Relaxed structures: Zr2AuAl3

One point defect at a time was put into Zr2AuAl3: Al vacancy; Au vacancy; Al-on-Au antisite. The perfect cell has 48 atoms. Its lattice was held, and the atoms relaxed.

A neutral Al vacancy in Zr2AuAl3 (R-3m), 48-atom cell, relaxed in r2SCAN:
{"group": "C2/m", "cell": {"a": 18.198, "b": 10.696, "c": 10.554, "beta": 124.35}, "sites": [["Al", "2b", 0, 0.5, 0], ["Al", "2c", 0, 0, 0.5], ["Al", "2d", 0, 0.5, 0.5], ["Al", "4e", 0.25, 0.25, 0], ["Al", "4f", 0.25, 0.25, 0.5], ["Al", "8j", 0.1194, 0.1233, 0.2415], ["Al", "8j", 0.1253, 0.3754, 0.7501], ["Al", "8j", 0.1254, 0.1254, 0.7496], ["Al", "8j", 0.1255, 0.3747, 0.2507], ["Au", "4i", 0.0005, 0.5, 0.2507], ["Au", "4i", 0.0035, 0, 0.7584], ["Au", "8j", 0.2494, 0.2486, 0.2495], ["Zr", "4i", 0.1873, 0, 0.0611], ["Zr", "4i", 0.1883, 0, 0.5624], ["Zr", "4i", 0.1884, 0.5, 0.0622], ["Zr", "4i", 0.189, 0.5, 0.563], ["Zr", "8j", 0.0619, 0.249, 0.4383], ["Zr", "8j", 0.062, 0.2537, 0.9366]]}

A neutral Al vacancy in Zr2AuAl3 (R-3m), 48-atom cell, relaxed in PBEsol:
{"group": "C2/m", "cell": {"a": 18.093, "b": 10.637, "c": 10.494, "beta": 124.34}, "sites": [["Al", "2b", 0, 0.5, 0], ["Al", "2c", 0, 0, 0.5], ["Al", "2d", 0, 0.5, 0.5], ["Al", "4e", 0.25, 0.25, 0], ["Al", "4f", 0.25, 0.25, 0.5], ["Al", "8j", 0.1187, 0.1231, 0.2393], ["Al", "8j", 0.1253, 0.3754, 0.7501], ["Al", "8j", 0.1254, 0.1255, 0.7494], ["Al", "8j", 0.1255, 0.3747, 0.2507], ["Au", "4i", 0.0006, 0.5, 0.251], ["Au", "4i", 0.0039, 0, 0.7596], ["Au", "8j", 0.2494, 0.2484, 0.2495], ["Zr", "4i", 0.1874, 0, 0.0607], ["Zr", "4i", 0.1882, 0, 0.562], ["Zr", "4i", 0.1884, 0.5, 0.062], ["Zr", "4i", 0.1894, 0.5, 0.5633], ["Zr", "8j", 0.0618, 0.249, 0.4382], ["Zr", "8j", 0.062, 0.2538, 0.9366]]}

A neutral Au vacancy in Zr2AuAl3 (R-3m), 48-atom cell, relaxed in r2SCAN:
{"group": "R-3m", "cell": {"a": 10.696, "c": 25.677}, "sites": [["Al", "18h", 0.0832, 0.1664, 0.9206], ["Al", "18h", 0.0834, 0.1668, 0.4167], ["Al", "36i", 0.0002, 0.2497, 0.2497], ["Au", "3b", 0, 0, 0.5], ["Au", "9d", 0, 0.5, 0.5], ["Au", "9e", 0, 0.5, 0], ["Zr", "6c", 0, 0, 0.1871], ["Zr", "6c", 0, 0, 0.3114], ["Zr", "18h", 0.0004, 0.5002, 0.8112], ["Zr", "18h", 0.0027, 0.5013, 0.3117]]}

A neutral Au vacancy in Zr2AuAl3 (R-3m), 48-atom cell, relaxed in PBEsol:
{"group": "R-3m", "cell": {"a": 10.637, "c": 25.528}, "sites": [["Al", "18h", 0.0831, 0.1662, 0.9213], ["Al", "18h", 0.0834, 0.1669, 0.4167], ["Al", "36i", 0.0001, 0.2497, 0.2497], ["Au", "3b", 0, 0, 0.5], ["Au", "9d", 0, 0.5, 0.5], ["Au", "9e", 0, 0.5, 0], ["Zr", "6c", 0, 0, 0.1869], ["Zr", "6c", 0, 0, 0.3115], ["Zr", "18h", 0.0008, 0.5004, 0.8112], ["Zr", "18h", 0.0035, 0.5017, 0.3116]]}

A neutral Al-on-Au antisite in Zr2AuAl3 (R-3m), 48-atom cell, relaxed in r2SCAN:
{"group": "R-3m", "cell": {"a": 10.696, "c": 25.677}, "sites": [["Al", "3a", 0, 0, 0], ["Al", "18h", 0.0833, 0.1666, 0.4167], ["Al", "18h", 0.0838, 0.1677, 0.9157], ["Al", "36i", 0.0005, 0.2502, 0.2499], ["Au", "3b", 0, 0, 0.5], ["Au", "9d", 0, 0.5, 0.5], ["Au", "9e", 0, 0.5, 0], ["Zr", "6c", 0, 0, 0.1887], ["Zr", "6c", 0, 0, 0.3117], ["Zr", "18h", 0.0005, 0.5003, 0.1883], ["Zr", "18h", 0.0035, 0.5017, 0.688]]}

A neutral Al-on-Au antisite in Zr2AuAl3 (R-3m), 48-atom cell, relaxed in PBEsol:
{"group": "R-3m", "cell": {"a": 10.637, "c": 25.528}, "sites": [["Al", "3a", 0, 0, 0], ["Al", "18h", 0.0833, 0.1666, 0.4166], ["Al", "18h", 0.0838, 0.1675, 0.9156], ["Al", "36i", 0.0005, 0.2502, 0.2499], ["Au", "3b", 0, 0, 0.5], ["Au", "9d", 0, 0.5, 0.5], ["Au", "9e", 0, 0.5, 0], ["Zr", "6c", 0, 0, 0.1888], ["Zr", "6c", 0, 0, 0.3117], ["Zr", "18h", 0.0005, 0.5003, 0.1883], ["Zr", "18h", 0.0031, 0.5015, 0.688]]}
